LiEu4Sb2 (I-42d)

The starting structure is that of La4PbBi2 (I-42d), with La replaced by Eu, Bi replaced by Sb, and Pb replaced by Li.

VASP relaxed the atoms and the lattice in PBE+U, with PBE PAW potentials (Li_sv, Sb, Eu), a 520 eV cutoff, Gaussian smearing of 0.1 eV, U = 6 eV on Eu f and 4×4×4 k-points along the computed cell's own vectors. The spins are collinear and spin–orbit coupling is left out, so no moment has an orbital part. An atom's moment is the part within a sphere round it, so the atoms' moments needn't add up to the cell's. In a test, a search of spin orders like the one below ended with antiparallel spins for three in four known antiferromagnets, and with parallel ones for seven in eight ferromagnets.

Computing times, on virtual CPUs of a shared server
Method | k-points | Work | Runs | Total CPU time
PBE+U (VASP) | 4×4×4 | 1 cell of 14 atoms, relaxed | 7 | 99 h
A total includes any relaxation, mostly from another method's geometry, and further runs for band edges, spin states, other properties or references, whose cells and meshes can differ.

The PBE+U formation energy is against the pure elements, each relaxed by the same method, and has no fitted corrections. In a test on known compounds, such values lay typically 0.05 eV per atom from measured enthalpies, and over 0.18 in one case of ten. It doesn't show whether the crystal is stable against other compounds.

The crystal is tetragonal, I-42d (No. 122), with a = 9.894 Å, c = 10.141 Å. These and the sites are of the conventional cell, and the computed one has 14 atoms.

Element | Site | Position | Spin moment in PBE+U (μB)
Li | 4a | 0, 0, 0 | 0.01
Sb | 8d | 0.3649, 1/4, 0.1250 | −0.06
Eu | 16e | 0.0779, 0.1740, 0.3131 | 6.78

Property | Method and value
Net spin moment of the 14-atom cell | PBE+U gives 57.97 μB
Formation energy | PBE+U gives −0.663 eV/atom
Volume | PBE+U gives 35.46 Å³ per atom

In PBE+U the state given has parallel spins, and no gap or one of under 0.1 eV. Its spins started with sizes of 7 μB on Eu. The crystal was first relaxed from a start with parallel spins, and one other pattern of signs was then tried at that geometry. The first state is the one given. The other had antiparallel spins that cancel, and lay 24 meV per atom of Eu above it. An order that wasn't tried may lie lower. The relaxation kept the symmetry of the atoms and their starting spins. Any distortions of under 0.02 Å were then averaged out.